Relaxed structures: In5GeS4

In In5GeS4, a fraction x of the S atoms was replaced by Se. Every composition used one cell of 10 atoms with 4 of these sites, and the atoms and the lattice relaxed.

In5GeSeS3 (Cm), relaxed in PBEsol (VASP):
{"group": "Cm", "cell": {"a": 12.583, "b": 5.607, "c": 8.915, "beta": 134.87}, "sites": [["Ge", "2a", 0.4987, 0, 0.0012], ["In", "2a", 0.1061, 0.5, 0.4009], ["In", "2a", 0.1998, 0, 0.7909], ["In", "2a", 0.2979, 0.5, 0.202], ["In", "2a", 0.4065, 0, 0.6146], ["In", "2a", 0.493, 0.5, 0.9972], ["S", "2a", 0.0899, 0, 0.3967], ["S", "2a", 0.1906, 0.5, 0.777], ["S", "2a", 0.4117, 0.5, 0.605], ["Se", "2a", 0.3057, 0, 0.2146]]}

In5GeSe2S2 (C2/m), relaxed in PBEsol (VASP):
{"group": "C2/m", "cell": {"a": 12.674, "b": 5.653, "c": 8.983, "beta": 134.86}, "sites": [["Ge", "2b", 0, 0.5, 0], ["In", "2a", 0, 0, 0], ["In", "4i", 0.0912, 0.5, 0.7915], ["In", "4i", 0.2112, 0, 0.607], ["S", "4i", 0.1939, 0.5, 0.6037], ["Se", "4i", 0.0904, 0, 0.7824]]}

In5GeSe3S (Cm), relaxed in PBEsol (VASP):
{"group": "Cm", "cell": {"a": 12.8, "b": 5.69, "c": 9.053, "beta": 134.95}, "sites": [["Ge", "2a", 0.4995, 0, 0.9971], ["In", "2a", 0.1, 0.5, 0.803], ["In", "2a", 0.2092, 0, 0.6117], ["In", "2a", 0.2882, 0.5, 0.3927], ["In", "2a", 0.4119, 0, 0.2047], ["In", "2a", 0.4921, 0.5, 0.9892], ["S", "2a", 0.1928, 0.5, 0.6036], ["Se", "2a", 0.0914, 0, 0.7846], ["Se", "2a", 0.3045, 0, 0.3957], ["Se", "2a", 0.4102, 0.5, 0.2176]]}
